Relaxed structures: CoSi

The outermost plane of Co on both faces of a (001) film of CoSi was replaced by Ni, Ru or Pd. The film has 16 atoms in its cell. They relaxed, at the in-plane lattice that an earlier step gave it.

A (001) film of CoSi, about 9 Å thick, relaxed in PBE (VASP):
16
Lattice="4.4286 0 0 0 4.4286 0 0 0 20.592" pbc="T T F"
Si 2.935 1.614 6.62
Co 3.738 3.815 6.653
Si 1.517 3.759 7.254
Co 0.68 1.58 7.453
Co 2.848 0.663 8.76
Si 3.733 2.916 8.777
Si 0.689 0.687 9.587
Co 1.574 2.864 9.64
Si 2.903 1.527 11.005
Co 3.788 3.779 10.952
Co 0.634 1.551 11.832
Si 1.519 3.727 11.815
Co 2.895 0.635 13.139
Si 3.732 2.884 13.338
Co 1.523 2.828 13.939
Si 0.721 0.6 13.972

A (001) film of CoSi, about 9 Å thick, with Ni for the outermost Co, relaxed in PBE (VASP):
16
Lattice="4.4286 0 0 0 4.4286 0 0 0 20.3492" pbc="T T F"
Si 2.906 1.614 6.476
Ni 3.763 3.822 6.527
Si 1.537 3.772 7.124
Co 0.662 1.595 7.31
Co 2.856 0.651 8.648
Si 3.733 2.89 8.687
Si 0.688 0.681 9.449
Co 1.569 2.864 9.513
Co 3.783 3.779 10.836
Si 2.903 1.534 10.901
Co 0.642 1.563 11.701
Si 1.519 3.753 11.663
Co 2.876 0.62 13.039
Si 3.752 2.87 13.225
Ni 1.548 2.821 13.822
Si 0.692 0.6 13.874

A (001) film of CoSi, about 9 Å thick, with Ru for the outermost Co, relaxed in PBE (VASP):
16
Lattice="4.4286 0 0 0 4.4286 0 0 0 20.3492" pbc="T T F"
Ru 3.732 3.821 6.315
Si 2.887 1.608 6.474
Si 1.508 3.738 7.197
Co 0.702 1.566 7.376
Co 2.857 0.665 8.639
Si 3.738 2.928 8.616
Si 0.699 0.703 9.488
Co 1.59 2.877 9.528
Co 3.804 3.766 10.822
Si 2.914 1.511 10.861
Co 0.643 1.549 11.711
Si 1.524 3.715 11.733
Co 2.916 0.648 12.974
Si 3.722 2.905 13.153
Si 0.673 0.606 13.875
Ru 1.518 2.822 14.034

A (001) film of CoSi, about 9 Å thick, with Pd for the outermost Co, relaxed in PBE (VASP):
16
Lattice="4.4286 0 0 0 4.4286 0 0 0 20.3492" pbc="T T F"
Pd 3.774 3.818 6.227
Si 2.85 1.59 6.425
Si 1.523 3.772 7.193
Co 0.668 1.596 7.324
Co 2.876 0.643 8.642
Si 3.745 2.877 8.692
Si 0.698 0.682 9.456
Co 1.58 2.87 9.502
Co 3.795 3.773 10.847
Si 2.912 1.533 10.893
Co 0.661 1.571 11.707
Si 1.531 3.765 11.657
Co 2.882 0.618 13.025
Si 3.737 2.871 13.156
Si 0.636 0.625 13.924
Pd 1.56 2.825 14.122
